Relaxed structures: WMo2Si2C5

In WMo2Si2C5, every W atom was replaced by V, Cr or Ta. Each began in the structure of WMo2Si2C5, and the atoms and the lattice relaxed within its symmetry.

WMo2Si2C5 (P3m1), unstable to distortion according to a learned potential, relaxed in r2SCAN (VASP):
{"group": "P3m1", "cell": {"a": 3.114, "c": 14.052}, "sites": [["C", "1a", 0, 0, 0.5559], ["C", "1a", 0, 0, 0.944], ["C", "1b", "1/3", "2/3", 0.1621], ["C", "1b", "1/3", "2/3", 0.732], ["C", "1c", "2/3", "1/3", 0.3399], ["Mo", "1a", 0, 0, 0.4048], ["Mo", "1a", 0, 0, 0.8046], ["Si", "1b", "1/3", "2/3", 0.5964], ["Si", "1c", "2/3", "1/3", 0.2011], ["W", "1b", "1/3", "2/3", 0.0091]]}

WMo2Si2C5 (P3m1), unstable to distortion according to a learned potential, relaxed in PBEsol (GPAW):
{"group": "P3m1", "cell": {"a": 3.099, "c": 14.027}, "sites": [["C", "1a", 0, 0, 0.5548], ["C", "1a", 0, 0, 0.9442], ["C", "1b", "1/3", "2/3", 0.1608], ["C", "1b", "1/3", "2/3", 0.7325], ["C", "1c", "2/3", "1/3", 0.3399], ["Mo", "1a", 0, 0, 0.4054], ["Mo", "1a", 0, 0, 0.8053], ["Si", "1b", "1/3", "2/3", 0.5965], ["Si", "1c", "2/3", "1/3", 0.2011], ["W", "1b", "1/3", "2/3", 0.0094]]}

WMo2Si2C5 (P3m1), unstable to distortion according to a learned potential, relaxed in LDA (VASP):
{"group": "P3m1", "cell": {"a": 3.082, "c": 13.982}, "sites": [["C", "1a", 0, 0, 0.5551], ["C", "1a", 0, 0, 0.9434], ["C", "1b", "1/3", "2/3", 0.1616], ["C", "1b", "1/3", "2/3", 0.732], ["C", "1c", "2/3", "1/3", 0.34], ["Mo", "1a", 0, 0, 0.4055], ["Mo", "1a", 0, 0, 0.8049], ["Si", "1b", "1/3", "2/3", 0.5964], ["Si", "1c", "2/3", "1/3", 0.2012], ["W", "1b", "1/3", "2/3", 0.0098]]}

VMo2Si2C5 (P3m1), relaxed in PBEsol (GPAW):
{"group": "P3m1", "cell": {"a": 3.106, "c": 13.647}, "sites": [["C", "1a", 0, 0, 0.5554], ["C", "1a", 0, 0, 0.9587], ["C", "1b", "1/3", "2/3", 0.1527], ["C", "1b", "1/3", "2/3", 0.7396], ["C", "1c", "2/3", "1/3", 0.3351], ["Mo", "1a", 0, 0, 0.4028], ["Mo", "1a", 0, 0, 0.8126], ["Si", "1b", "1/3", "2/3", 0.5989], ["Si", "1c", "2/3", "1/3", 0.1914], ["V", "1b", "1/3", "2/3", 0.0028]]}

VMo2Si2C5 (P3m1), relaxed in LDA (VASP):
{"group": "P3m1", "cell": {"a": 3.085, "c": 13.597}, "sites": [["C", "1a", 0, 0, 0.5554], ["C", "1a", 0, 0, 0.959], ["C", "1b", "1/3", "2/3", 0.1528], ["C", "1b", "1/3", "2/3", 0.7391], ["C", "1c", "2/3", "1/3", 0.3345], ["Mo", "1a", 0, 0, 0.4028], ["Mo", "1a", 0, 0, 0.8129], ["Si", "1b", "1/3", "2/3", 0.5989], ["Si", "1c", "2/3", "1/3", 0.1912], ["V", "1b", "1/3", "2/3", 0.0033]]}

CrMo2Si2C5 (P3m1), relaxed in PBEsol (GPAW):
{"group": "P3m1", "cell": {"a": 3.148, "c": 13.055}, "sites": [["C", "1a", 0, 0, 0.5607], ["C", "1a", 0, 0, 0.9763], ["C", "1b", "1/3", "2/3", 0.1418], ["C", "1b", "1/3", "2/3", 0.7524], ["C", "1c", "2/3", "1/3", 0.3318], ["Cr", "1b", "1/3", "2/3", 0.984], ["Mo", "1a", 0, 0, 0.3999], ["Mo", "1a", 0, 0, 0.8196], ["Si", "1b", "1/3", "2/3", 0.6037], ["Si", "1c", "2/3", "1/3", 0.1796]]}

CrMo2Si2C5 (P3m1), relaxed in LDA (VASP):
{"group": "P3m1", "cell": {"a": 3.133, "c": 13.003}, "sites": [["C", "1a", 0, 0, 0.5608], ["C", "1a", 0, 0, 0.9759], ["C", "1b", "1/3", "2/3", 0.1421], ["C", "1b", "1/3", "2/3", 0.752], ["C", "1c", "2/3", "1/3", 0.3315], ["Cr", "1b", "1/3", "2/3", 0.985], ["Mo", "1a", 0, 0, 0.3999], ["Mo", "1a", 0, 0, 0.8196], ["Si", "1b", "1/3", "2/3", 0.6036], ["Si", "1c", "2/3", "1/3", 0.1797]]}

TaMo2Si2C5 (P3m1), relaxed in r2SCAN (VASP):
{"group": "P3m1", "cell": {"a": 3.16, "c": 13.984}, "sites": [["C", "1a", 0, 0, 0.555], ["C", "1a", 0, 0, 0.9453], ["C", "1b", "1/3", "2/3", 0.1636], ["C", "1b", "1/3", "2/3", 0.7325], ["C", "1c", "2/3", "1/3", 0.3409], ["Mo", "1a", 0, 0, 0.4041], ["Mo", "1a", 0, 0, 0.8027], ["Si", "1b", "1/3", "2/3", 0.596], ["Si", "1c", "2/3", "1/3", 0.202], ["Ta", "1b", "1/3", "2/3", 0.0078]]}

TaMo2Si2C5 (P3m1), relaxed in PBEsol (GPAW):
{"group": "P3m1", "cell": {"a": 3.142, "c": 13.97}, "sites": [["C", "1a", 0, 0, 0.5539], ["C", "1a", 0, 0, 0.9447], ["C", "1b", "1/3", "2/3", 0.1632], ["C", "1b", "1/3", "2/3", 0.7326], ["C", "1c", "2/3", "1/3", 0.3413], ["Mo", "1a", 0, 0, 0.4047], ["Mo", "1a", 0, 0, 0.8033], ["Si", "1b", "1/3", "2/3", 0.5959], ["Si", "1c", "2/3", "1/3", 0.202], ["Ta", "1b", "1/3", "2/3", 0.0084]]}

TaMo2Si2C5 (P3m1), relaxed in LDA (VASP):
{"group": "P3m1", "cell": {"a": 3.121, "c": 13.933}, "sites": [["C", "1a", 0, 0, 0.5539], ["C", "1a", 0, 0, 0.9445], ["C", "1b", "1/3", "2/3", 0.1635], ["C", "1b", "1/3", "2/3", 0.732], ["C", "1c", "2/3", "1/3", 0.341], ["Mo", "1a", 0, 0, 0.4048], ["Mo", "1a", 0, 0, 0.8033], ["Si", "1b", "1/3", "2/3", 0.5958], ["Si", "1c", "2/3", "1/3", 0.2023], ["Ta", "1b", "1/3", "2/3", 0.009]]}
